Crystal record: Ga2ScAlO6 (P1)

Ga2ScAlO6 was modelled from GaAlO3 (Cm; itself made from Ga2O3 by substitution) by replacing 50% of the Al by Sc in an ordered pattern.

Structure relaxed by PBEsol in a DFT program. Also run on that structure: the hybrid HSE06. Relaxed separately: the machine-learned potential MACE-MPA-0.

Computing times, on virtual CPUs of a shared Intel Xeon (Granite Rapids) server
Method | k-points | One run
PBEsol | 4×3×4 | 2.4 min on 1 CPU
r2SCAN+rVV10 | 4×3×4 | 2 min on 2 CPUs
HSE06 | 2×2×2 | 6.8 min on 1 CPU
MACE-MPA-0 | n/a | under 1 s on 1 CPU
One run is the wall time to compute the 20-atom cell from scratch, at fixed geometry with those k-points, plus any analysis of its bands, orbitals and charges, which differs between methods.

Property | PBEsol | HSE06 | MACE-MPA-0
Band gap (eV) | 3.05 | 4.89 | n/a
Formation energy (eV/atom) | −2.579 | n/a | −2.667
Volume per atom (Å³) | 10.78 | n/a | 11.17
Bulk modulus (GPa) | n/a | n/a | 142

In PBEsol the gap is indirect; the valence edge is mainly O p; the conduction edge is mainly Ga s and O s.

At 0 K, MACE-MPA-0 finds no imaginary vibration at the zone centre. Its PBEsol energy of mixing from GaAlO3 and GaScO3 in the Cm structure is +4 meV/atom.

The crystal is triclinic (P1). Its primitive cell in fractional coordinates:
a, b, c = 6.159, 6.33, 6.651 Å; α, β, γ = 109.25°, 62.45°, 104.27°
O 0.8754 0.0006 0.7394
O 0.3876 0.0284 0.7489
O 0.1421 0.9887 0.2372
O 0.6001 0.9892 0.2642
O 0.7005 0.643 0.455
O 0.1894 0.6583 0.4226
O 0.8115 0.3481 0.5634
O 0.2981 0.3353 0.5579
O 0.0199 0.3206 0.1086
O 0.537 0.345 0.1161
O 0.4851 0.6768 0.9034
O 0.9605 0.6701 0.8724
Al 0.826 0.6788 0.6794
Al 0.3521 0.8191 0.2049
Sc 0.328 0.6883 0.6946
Sc 0.8466 0.8079 0.2058
Ga 0.666 0.3096 0.323
Ga 0.1763 0.3193 0.3095
Ga 0.6551 0.1955 0.8022
Ga 0.1429 0.1774 0.7914